Computed properties of MgCd2Sn3O6 (P4mm)

The starting structure is that of SnO (P4/nmm), with 1/6 of the Sn replaced by Mg and 1/3 of the Sn replaced by Cd in one ordered arrangement.

Method
We optimised the atoms and lattice with plane-wave rev-vdW-DF2 in VASP, keeping the symmetry. We then ran r2SCAN (VASP) on the result.

Computing times, on virtual CPUs of a shared server
Method | k-points | One run
rev-vdW-DF2 (VASP) | 7×7×3 | 3.4 min on 2 CPUs
r2SCAN (VASP) | 7×7×3 | 8.6 min on 2 CPUs
One run is the wall time to compute the 12-atom cell from scratch, at fixed geometry with those k-points, plus any analysis of its bands, orbitals and charges, which differs between methods.

A machine-learned potential finds that this structure, once disturbed, distorts and gains at least 121 meV per atom.

Properties
Property | Method and value
Band gap (eV) | rev-vdW-DF2 gives 0.00, r2SCAN gives 0.12
Formation energy (eV/atom) | rev-vdW-DF2 gives −1.309
Volume per atom (Å³) | rev-vdW-DF2 gives 17.79

It has no band gap in rev-vdW-DF2.

Structure
The crystal is tetragonal, P4mm (No. 99), with a = 4.052 Å, c = 13.003 Å. Its sites are O 2c (0, 1/2, 0.9964), 2c (0, 1/2, 0.3335), 2c (0, 1/2, 0.6578); Mg 1b (1/2, 1/2, 0.9696); Cd 1b (1/2, 1/2, 0.2711), 1a (0, 0, 0.3933); Sn 1a (0, 0, 0.0778), 1b (1/2, 1/2, 0.5716), 1a (0, 0, 0.7413). Mg has 4 O at 2.06 Å; Cd has 4 O at 2.17 to 2.18 Å; Sn has 4 O at 2.29 to 2.32 Å.